Tetragonal TaNb3 from first principles

TaNb3 was built from TaMo3 (P4/mmm; itself made from Mo by substitution) by replacing Mo by Nb.

Method
We optimised the atoms and lattice with plane-wave PBEsol, keeping the symmetry. For comparison we relaxed it with the machine-learned potential PET-OMat-S.

Computing times, on virtual CPUs of a shared Intel Xeon (Granite Rapids) server
Method | k-points | Work | Runs | Total CPU time
PBEsol | 11×11×6 | 4 cells of 4 atoms, relaxed, some with phonons, elastic constants, plasma energy and resistivity | 52 | 14 h
r2SCAN | 11×11×6 | 2 cells of 4 atoms, relaxed, some with phonons, elastic constants, plasma energy and resistivity | 26 | 10 h
PET-OMat-S | n/a | 4 cells of 4 atoms, relaxed, some with phonons and elastic constants | 30 | under 20 s
This crystal was computed as one of a series. A total includes any relaxation, mostly from another method's geometry, and further runs for band edges, spin states, other properties or references, whose cells and meshes can differ.

PBEsol: This metal's shear constants change too much with the k-mesh or smearing to give. The plasma energy is the unscreened one, from the bands' slopes on the Fermi surface, which was sampled on a fine grid of its own, and not on the k-mesh. It is not the plasmon's energy, which is shifted by transitions between bands. Among metals that have been measured, Drude fits to optical data mostly come within 10% of such values for simple and noble metals. They are up to about 40% lower for transition metals and their compounds, and lower still for strongly correlated ones. The mean over directions is a root mean square. Spin-orbit coupling can matter with Ta: in tests on metals with 5d elements, it lowered the plasma energy by 5% typically and 17% at most. The resistivity is only the part that phonons cause in a perfect, ordered crystal, by the Boltzmann equation with harmonic phonons and no thermal expansion. In tests, half of 39 compounds measured 1.2 to 2 times PBEsol's, in part from their defects. A third measured more, carbides often several times as much, and a few somewhat less. Spin-orbit coupling is left out, and can matter with Ta: in tests with Ta, W, Re, Ir and Pt, leaving it out put the resistivity 4 to 36% low. With a mean free path under about 3 nm a real metal's resistivity begins to saturate. That is left out, and may be why PBEsol puts titanium's and vanadium's about 25% high. The mean over directions is the inverse of the mean conductivity, and is near a polycrystal's value.

Structure
The crystal is tetragonal (P4/mmm). Its primitive cell in POSCAR format:
TaNb3
1.0
3.2711 0 0
0 3.2711 0
0 0 6.5617
Nb Ta
3 1
Direct
0.5 0.5 0.7488
0 0 0.5
0.5 0.5 0.2512
0 0 0

Properties
Formation energy (eV/atom): PBEsol gives −0.004, PET-OMat-S gives 0.001
Volume per atom (Å³): PBEsol gives 17.55, PET-OMat-S gives 18.28
Resistivity from phonons at 300 K (mean over directions), in μΩ cm: PBEsol gives 17.61
Drude plasma energy (mean over directions), in eV: PBEsol gives 8.70

It has no band gap in PBEsol, and the states at the Fermi level are mainly Nb d and Ta d.

Stability
At 0 K, PBEsol finds no imaginary vibration in a supercell of 72 atoms, though r2SCAN in a DFT program finds an imaginary vibration in a supercell of 72 atoms, which may only come from too few k-points.